Crystal record: InPO3 (R3m)

This crystal was derived from AgNO3 (R3m) by replacing N by P, then replacing Ag by In.

Method
The geometry is from rev-vdW-DF2 (VASP, 520 eV cutoff) under symmetry constraints. Single-point runs followed with the hybrid HSE06@PBE (GPAW) and r2SCAN (GPAW).

Computing times, on virtual CPUs of a shared server
Method | k-points | One run
rev-vdW-DF2 (VASP) | 7×7×7 | not given
r2SCAN (GPAW) | 7×7×7 | 1.7 min on 4 CPUs
HSE06@PBE (GPAW) | 4×4×4 | 65 s on 2 CPUs
One run is the wall time to compute the 5-atom cell from scratch, at fixed geometry with those k-points, plus any analysis of its bands, orbitals and charges, which differs between methods.

A machine-learned potential finds that this structure, once disturbed, distorts and gains at least 18 meV per atom. The HSE06@PBE k-mesh misses a band edge, which was reached by a step of 0.09 eV along the rev-vdW-DF2 bands. The formation energy's elemental references include orthorhombic P. In rev-vdW-DF2, the conduction edge lies off the points of symmetry and was only roughly located, which at times puts the electron mass 10% or more off. In rev-vdW-DF2, the valence edge lies off the points of symmetry and was only roughly located, which at times puts the hole mass 10% or more off.

Structure
The crystal is trigonal (R3m). Its primitive cell in POSCAR format:
InPO3
1.0
2.7553 1.5908 2.2664
-2.7553 1.5908 2.2664
0 -3.1815 2.2664
P O In
1 3 1
Direct
0.6165 0.6165 0.6165
0.403 0.403 0.8726
0.8726 0.403 0.403
0.403 0.8726 0.403
0.0063 0.0063 0.0063

In has 3 O at 2.25 Å; P has 3 O at 1.54 Å.

Properties
Property | Method and value
Band gap (eV) | rev-vdW-DF2 gives 0.86, HSE06@PBE gives 1.95, r2SCAN gives 1.37
Formation energy (eV/atom) | rev-vdW-DF2 gives −1.675
Volume per atom (Å³) | rev-vdW-DF2 gives 11.92
Bulk modulus (GPa) | rev-vdW-DF2 gives 87
Harmonic-mean electron mass (m_e) | rev-vdW-DF2 gives 0.175
Harmonic-mean hole mass (m_e) | rev-vdW-DF2 gives 0.82
Shear modulus (GPa) | rev-vdW-DF2 gives 29

In rev-vdW-DF2 the gap is indirect; the conduction edge is mainly In s.

Stability
At 0 K, rev-vdW-DF2 finds no imaginary vibration at the zone centre.